Relaxed structures: Ga2AlN3

The Al and Ga atoms of Ga2AlN3 were arranged in different patterns on the sites that they share. All patterns used one cell of 12 atoms with 6 of these sites, and the atoms and the lattice relaxed.

Ga2AlN3 (P3m1), P3m1 order with 17% unlike pairs, relaxed in PBE (VASP):
{"group": "P3m1", "cell": {"a": 3.188, "c": 15.521}, "sites": [["Al", "1a", 0, 0, 0.8371], ["Al", "1b", "1/3", "2/3", 0.9976], ["Ga", "1a", 0, 0, 0.1626], ["Ga", "1a", 0, 0, 0.502], ["Ga", "1b", "1/3", "2/3", 0.3323], ["Ga", "1b", "1/3", "2/3", 0.6715], ["N", "1a", 0, 0, 0.0347], ["N", "1a", 0, 0, 0.3744], ["N", "1a", 0, 0, 0.7143], ["N", "1b", "1/3", "2/3", 0.2048], ["N", "1b", "1/3", "2/3", 0.544], ["N", "1b", "1/3", "2/3", 0.8747]]}

Ga2AlN3 (P63mc), relaxed in PBE (VASP):
{"group": "P6_3mc", "cell": {"a": 3.187, "c": 15.532}, "sites": [["Al", "2b", "1/3", "2/3", 0.8406], ["Ga", "2b", "1/3", "2/3", 0.175], ["Ga", "2b", "1/3", "2/3", 0.5053], ["N", "2b", "1/3", "2/3", 0.0477], ["N", "2b", "1/3", "2/3", 0.3776], ["N", "2b", "1/3", "2/3", 0.7178]]}

Ga2AlN3 (P3m1), P3m1 order with 33% unlike pairs, relaxed in PBE (VASP):
{"group": "P3m1", "cell": {"a": 3.187, "c": 15.531}, "sites": [["Al", "1a", 0, 0, 0.5087], ["Al", "1a", 0, 0, 0.8392], ["Ga", "1a", 0, 0, 0.1736], ["Ga", "1b", "1/3", "2/3", 0.0039], ["Ga", "1b", "1/3", "2/3", 0.343], ["Ga", "1b", "1/3", "2/3", 0.6733], ["N", "1a", 0, 0, 0.0463], ["N", "1a", 0, 0, 0.3859], ["N", "1a", 0, 0, 0.7164], ["N", "1b", "1/3", "2/3", 0.2157], ["N", "1b", "1/3", "2/3", 0.5457], ["N", "1b", "1/3", "2/3", 0.8761]]}
